Relaxed structures: TiCo4Pt

In TiCo4Pt, one Co atom in 16 was replaced by Ni, Rh or Ir. All runs used one cell of 24 atoms, in which the atoms and the lattice relaxed.

Ni substituting for Co in TiCo4Pt (F-43m), 1 in 16, spin-polarized, relaxed in r2SCAN (doubtful):
{"group": "R3m", "cell": {"a": 9.386, "c": 11.628}, "sites": [["Co", "9b", 0.0827, 0.1655, 0.7921], ["Co", "9b", 0.1667, 0.3335, 0.9581], ["Co", "9b", 0.1678, 0.0839, 0.4572], ["Co", "18c", 0.0005, 0.2504, 0.1248], ["Ni", "3a", 0, 0, 0.6234], ["Pt", "3a", 0, 0, 0.25], ["Pt", "9b", 0.167, 0.3339, 0.5841], ["Ti", "3a", 0, 0, 0.0011], ["Ti", "9b", 0.1702, 0.3405, 0.334]]}

Ni substituting for Co in TiCo4Pt (F-43m), 1 in 16, spin-polarized, relaxed in PBEsol:
{"group": "R3m", "cell": {"a": 9.297, "c": 11.462}, "sites": [["Co", "9b", 0.0832, 0.1664, 0.7928], ["Co", "9b", 0.1657, 0.0829, 0.4574], ["Co", "9b", 0.167, 0.3341, 0.9575], ["Co", "18c", 0.0832, 0.4159, 0.7917], ["Ni", "3a", 0, 0, 0.624], ["Pt", "3a", 0, 0, 0.2497], ["Pt", "9b", 0.1669, 0.3337, 0.5843], ["Ti", "3a", 0, 0, 0.0002], ["Ti", "9b", 0.1679, 0.3359, 0.3334]]}

Rh substituting for Co in TiCo4Pt (F-43m), 1 in 16, spin-polarized, relaxed in r2SCAN (doubtful):
{"group": "R3m", "cell": {"a": 9.431, "c": 11.725}, "sites": [["Co", "9b", 0.006, 0.503, 0.6269], ["Co", "9b", 0.0836, 0.1673, 0.7941], ["Co", "9b", 0.1696, 0.0848, 0.4495], ["Co", "18c", 0.0002, 0.2508, 0.1281], ["Pt", "3a", 0, 0, 0.2495], ["Pt", "9b", 0.1704, 0.3407, 0.5834], ["Rh", "3a", 0, 0, 0.6202], ["Ti", "3a", 0, 0, 0.0035], ["Ti", "9b", 0.1691, 0.3382, 0.332]]}

Rh substituting for Co in TiCo4Pt (F-43m), 1 in 16, spin-polarized, relaxed in PBEsol:
{"group": "R3m", "cell": {"a": 9.327, "c": 11.588}, "sites": [["Co", "9b", 0.0001, 0.5001, 0.6248], ["Co", "9b", 0.0841, 0.1682, 0.7966], ["Co", "9b", 0.1665, 0.0833, 0.4519], ["Co", "18c", 0.0828, 0.4156, 0.7929], ["Pt", "3a", 0, 0, 0.2483], ["Pt", "9b", 0.1699, 0.3398, 0.5839], ["Rh", "3a", 0, 0, 0.6233], ["Ti", "3a", 0, 0, 0.0012], ["Ti", "9b", 0.167, 0.3341, 0.3327]]}

Ir substituting for Co in TiCo4Pt (F-43m), 1 in 16, spin-polarized, relaxed in r2SCAN (doubtful):
{"group": "R3m", "cell": {"a": 9.44, "c": 11.736}, "sites": [["Co", "9b", 0.0005, 0.5002, 0.626], ["Co", "9b", 0.0841, 0.1682, 0.7966], ["Co", "9b", 0.1687, 0.0844, 0.4511], ["Co", "18c", 0.0008, 0.2508, 0.1264], ["Ir", "3a", 0, 0, 0.6238], ["Pt", "3a", 0, 0, 0.2486], ["Pt", "9b", 0.1706, 0.3411, 0.5833], ["Ti", "3a", 0, 0, 0.0002], ["Ti", "9b", 0.1687, 0.3373, 0.3327]]}

Ir substituting for Co in TiCo4Pt (F-43m), 1 in 16, spin-polarized, relaxed in PBEsol:
{"group": "R3m", "cell": {"a": 9.339, "c": 11.593}, "sites": [["Co", "9b", 0.0004, 0.5002, 0.625], ["Co", "9b", 0.0844, 0.1688, 0.7967], ["Co", "9b", 0.1668, 0.0834, 0.4516], ["Co", "18c", 0.0833, 0.4161, 0.7932], ["Ir", "3a", 0, 0, 0.6235], ["Pt", "3a", 0, 0, 0.2485], ["Pt", "9b", 0.1704, 0.3408, 0.5835], ["Ti", "3a", 0, 0, 0.0007], ["Ti", "9b", 0.1672, 0.3345, 0.3326]]}
